Computed properties of CsLi3Ta3NbS12 (R-3)

This crystal was built from KLi3Ta4O12 (Im-3) by replacing K by Cs, then replacing O by S, then replacing 25% of the Ta by Nb in an ordered pattern.

How was it computed?
VASP relaxed the cell in HSE06, with PBE PAW potentials (Li_sv, S, Nb_sv, Cs_sv, Ta_pv), a 520 eV cutoff, Gaussian smearing of 0.02 eV, 25% exact exchange screened at 0.2 1/Å, and energies, forces and stresses corrected to twice the k-points along each axis by r2SCAN's change. A copy was also relaxed with r2SCAN (VASP).

Computing times, on virtual CPUs of a shared Intel Xeon server
Method | k-points | One run
HSE06 (VASP) | 2×2×2 | not given
r2SCAN (VASP) | 3×3×3 | not given
TM (VASP) | 3×3×3 | not given
PBEsol+DMFT (w2dynamics) | 6×6×6 | 29 min on 8 CPUs
One run is the wall time to compute the 20-atom cell from scratch, at fixed geometry with those k-points, plus any analysis of its bands, orbitals and charges, which differs between methods. Semilocal runs correct the energies, forces and stresses of HSE06 (VASP) for a coarse k-mesh, and a single run's time leaves them out. DMFT's k-points and times are for primitive cells, which can have fewer atoms, and one run covers its bands and all the iterations of its loop.

A machine-learned potential finds that this structure, once disturbed, distorts and gains at least 19 meV per atom. The formation energy's elemental references include the S8 molecule. The HSE06 k-mesh is coarse, which can put its gap about 0.05 eV off.

Where are the atoms?
data_CsLi3Ta3NbS12
_symmetry_space_group_name_H-M 'R-3'
_symmetry_Int_Tables_number 148
_cell_length_a 13.061
_cell_length_b 13.061
_cell_length_c 7.998
_cell_angle_alpha 90
_cell_angle_beta 90
_cell_angle_gamma 120
loop_
_atom_site_label
_atom_site_fract_x
_atom_site_fract_y
_atom_site_fract_z
Li1 0 0.5 0
S1 0.1665 0.1422 0.332
S2 0.0399 0.2691 0.0795
Cs1 0 0 0
Nb1 0 0 0.5
Ta1 0 0.5 0.5

What does the calculation predict?
Method | Band gap (eV) | Formation energy (eV/atom) | Volume per atom (Å³)
HSE06 | 0.54 | −1.010 | 19.69
r2SCAN | 0.32 | −1.135 | 19.98

In HSE06 the gap is direct; the valence edge is mainly S p; the conduction edge is mainly Ta d and Nb d. Local-orbital PBEsol in the program SIESTA disagrees on the band gap, giving 0.00 eV. PBEsol in the program VASP disagrees on the band gap, giving 0.03 eV. Dynamical mean-field theory (PBEsol+DMFT in w2dynamics; U = 3 eV and J = 0.48 eV on Nb d; a static U of 3 eV on S p) describes the paramagnet at 600 K. Such results depend on U and J, and a gap is typically 0.6 eV off. The paramagnet is an insulator, whose states are 2% Nb d just below the gap and 28% just above. It has a gap of about 0.3 eV and no large unscreened d moment.

What is known of its stability?
At 0 K, the machine-learned potential MACE-MPA-0 finds it unstable, with imaginary vibration at the zone centre (down to 107i cm⁻¹).